Relaxed structures: Sr2Al3Sn

In Sr2Al3Sn, one Sr atom in 8 was replaced by Na, Ca or Eu. All runs used one cell of 24 atoms, in which the atoms and the lattice relaxed.

Sr2Al3Sn (R-3m), relaxed in SG4 (VASP):
{"group": "R-3m", "cell": {"a": 5.776, "c": 15.019}, "sites": [["Al", "9d", 0, 0.5, 0.5], ["Sn", "3a", 0, 0, 0], ["Sr", "6c", 0, 0, 0.3763]]}

Na substituting for Sr in Sr2Al3Sn (R-3m), 1 in 8, relaxed in r2SCAN (VASP):
{"group": "R3m", "cell": {"a": 11.558, "c": 15.21}, "sites": [["Al", "9b", 0.0835, 0.167, 0.1646], ["Al", "9b", 0.1676, 0.0838, 0.8337], ["Al", "18c", 0.0827, 0.4153, 0.1665], ["Na", "3a", 0, 0, 0.3835], ["Sn", "3a", 0, 0, 0.9989], ["Sn", "9b", 0.0015, 0.5008, 0.0002], ["Sr", "3a", 0, 0, 0.6193], ["Sr", "9b", 0.0007, 0.5003, 0.3764], ["Sr", "9b", 0.1707, 0.3414, 0.9582]]}

Na substituting for Sr in Sr2Al3Sn (R-3m), 1 in 8, relaxed in PBEsol (VASP):
{"group": "R3m", "cell": {"a": 11.499, "c": 15.017}, "sites": [["Al", "9b", 0.0834, 0.1668, 0.1645], ["Al", "9b", 0.1673, 0.0836, 0.8335], ["Al", "18c", 0.0821, 0.4149, 0.1667], ["Na", "3a", 0, 0, 0.3838], ["Sn", "3a", 0, 0, 0.9988], ["Sn", "9b", 0.0009, 0.5004, 0], ["Sr", "3a", 0, 0, 0.6197], ["Sr", "9b", 0.0004, 0.5002, 0.3756], ["Sr", "9b", 0.1708, 0.3415, 0.9588]]}

Na substituting for Sr in Sr2Al3Sn (R-3m), 1 in 8, relaxed in SG4 (VASP):
{"group": "R3m", "cell": {"a": 11.516, "c": 14.968}, "sites": [["Al", "9b", 0.0834, 0.1668, 0.1646], ["Al", "9b", 0.1672, 0.0836, 0.8334], ["Al", "18c", 0.0821, 0.4149, 0.1668], ["Na", "3a", 0, 0, 0.383], ["Sn", "3a", 0, 0, 0.9989], ["Sn", "9b", 0.0008, 0.5004, 0], ["Sr", "3a", 0, 0, 0.6197], ["Sr", "9b", 0.0003, 0.5002, 0.3754], ["Sr", "9b", 0.1707, 0.3415, 0.959]]}

Ca substituting for Sr in Sr2Al3Sn (R-3m), 1 in 8, relaxed in r2SCAN (VASP):
{"group": "R3m", "cell": {"a": 11.555, "c": 15.23}, "sites": [["Al", "9b", 0.0828, 0.1655, 0.1672], ["Al", "9b", 0.1676, 0.0838, 0.833], ["Al", "18c", 0.0851, 0.4174, 0.1659], ["Ca", "3a", 0, 0, 0.3829], ["Sn", "3a", 0, 0, 0.9996], ["Sn", "9b", 0.0041, 0.5021, 0.0001], ["Sr", "3a", 0, 0, 0.623], ["Sr", "9b", 0.1667, 0.3334, 0.7102], ["Sr", "9b", 0.1673, 0.3346, 0.9559]]}

Ca substituting for Sr in Sr2Al3Sn (R-3m), 1 in 8, relaxed in PBEsol (VASP):
{"group": "R3m", "cell": {"a": 11.485, "c": 15.04}, "sites": [["Al", "9b", 0.0828, 0.1657, 0.1671], ["Al", "9b", 0.1676, 0.0838, 0.833], ["Al", "18c", 0.085, 0.4173, 0.166], ["Ca", "3a", 0, 0, 0.3815], ["Sn", "3a", 0, 0, 0.9997], ["Sn", "9b", 0.0037, 0.5019, 0], ["Sr", "3a", 0, 0, 0.6234], ["Sr", "9b", 0, 0.5, 0.3762], ["Sr", "9b", 0.1673, 0.3346, 0.9566]]}

Ca substituting for Sr in Sr2Al3Sn (R-3m), 1 in 8, relaxed in SG4 (VASP):
{"group": "R3m", "cell": {"a": 11.504, "c": 14.994}, "sites": [["Al", "9b", 0.0829, 0.1657, 0.1672], ["Al", "9b", 0.1675, 0.0838, 0.833], ["Al", "18c", 0.085, 0.4173, 0.166], ["Ca", "3a", 0, 0, 0.3806], ["Sn", "3a", 0, 0, 0.9998], ["Sn", "9b", 0.0035, 0.5018, 0], ["Sr", "3a", 0, 0, 0.6237], ["Sr", "9b", 0, 0.5, 0.376], ["Sr", "9b", 0.1672, 0.3345, 0.957]]}
